Ta3W2N5 (Amm2)

Ta3W2N5 was derived from Ta3Nb2N5 (Amm2; itself made from TaN by substitution) by replacing Nb by W.

Our DFT code relaxed the cell in r2SCAN, with our DFT code's soft PAW datasets, plane waves to 500 eV, Gaussian smearing of 0.1 eV. A copy was also relaxed with PBEsol (VASP), the machine-learned potential MACE-MPA-0 and LDA (our DFT code).

Computing times, on virtual CPUs of a shared Intel Xeon (Granite Rapids) server
Method | k-points | One run
r2SCAN (our DFT code) | 10×10×10 | 2.4 min on 4 CPUs
r2SCAN (VASP) | 10×10×10 | not given
PBEsol (VASP) | 10×10×10 | not given
LDA (our DFT code) | 10×10×10 | 79 s on 1 CPU
rSCAN (VASP) | 10×10×10 | not given
MACE-MPA-0 | n/a | under 1 s on 1 CPU
One run is the wall time to compute the 10-atom cell from scratch, at fixed geometry with those k-points, plus any analysis of its bands, orbitals and charges, which differs between methods.

The density of states is a broadened average over interpolated bands, and can be 20% or more from the value at the Fermi level itself.

Formation energy (eV/atom): r2SCAN gives −0.868, PBEsol gives −0.940, MACE-MPA-0 gives −0.736, LDA gives −1.129
Volume per atom (Å³): r2SCAN gives 10.52, PBEsol gives 10.42, MACE-MPA-0 gives 10.42, LDA gives 10.20
Bulk modulus (GPa): MACE-MPA-0 gives 413
Density of states at E_F (states/eV per atom): r2SCAN gives 0.34, PBEsol gives 0.35, LDA gives 0.34

It has no band gap in r2SCAN, and the states at the Fermi level are mainly W d and Ta d.

At 0 K, MACE-MPA-0 finds no imaginary vibration in a supercell of 40 atoms.

Orthorhombic, Amm2 (No. 38), with a = 2.877 Å, b = 2.907 Å, c = 25.159 Å
N 2a (0, 0, 0.4666), 2a (0, 0, 0.8660), 2a (0, 0, 0.2668), 2a (0, 0, 0.6665), 2a (0, 0, 0.0680)
W 2b (1/2, 0, 0.7996), 2b (1/2, 0, 0.5998)
Ta 2b (1/2, 0, 0.0011), 2b (1/2, 0, 0.3990), 2b (1/2, 0, 0.2001)